Relaxed structures: In4GaN3As2

Hydrostatic pressure was applied to In4GaN3As2. The atoms and the lattice relaxed at each pressure.

In4GaN3As2 (R3m), at 5 GPa, relaxed in PBE (VASP):
{"group": "R3m", "cell": {"a": 3.692, "c": 47.65}, "sites": [["As", "3a", 0, 0, 0.1596], ["As", "3a", 0, 0, 0.7441], ["Ga", "3a", 0, 0, 0.9935], ["In", "3a", 0, 0, 0.2151], ["In", "3a", 0, 0, 0.382], ["In", "3a", 0, 0, 0.6068], ["In", "3a", 0, 0, 0.7978], ["N", "3a", 0, 0, 0.3371], ["N", "3a", 0, 0, 0.561], ["N", "3a", 0, 0, 0.953]]}

In4GaN3As2 (R3m), at 10 GPa, relaxed in PBE (VASP) (doubtful: the cell's symmetry or starting geometry may have kept it from a lower structure):
{"group": "R3m", "cell": {"a": 3.621, "c": 47.232}, "sites": [["As", "3a", 0, 0, 0.1601], ["As", "3a", 0, 0, 0.7444], ["Ga", "3a", 0, 0, 0.9936], ["In", "3a", 0, 0, 0.2151], ["In", "3a", 0, 0, 0.3816], ["In", "3a", 0, 0, 0.6068], ["In", "3a", 0, 0, 0.7976], ["N", "3a", 0, 0, 0.3367], ["N", "3a", 0, 0, 0.5611], ["N", "3a", 0, 0, 0.953]]}

In4GaN3As2 (R3m), at 20 GPa, relaxed in PBE (VASP):
{"group": "R3m", "cell": {"a": 3.2, "c": 53.842}, "sites": [["As", "3a", 0, 0, 0.1686], ["As", "3a", 0, 0, 0.7454], ["Ga", "3a", 0, 0, 0.9899], ["In", "3a", 0, 0, 0.2159], ["In", "3a", 0, 0, 0.374], ["In", "3a", 0, 0, 0.605], ["In", "3a", 0, 0, 0.7948], ["N", "3a", 0, 0, 0.3345], ["N", "3a", 0, 0, 0.5667], ["N", "3a", 0, 0, 0.9552]]}
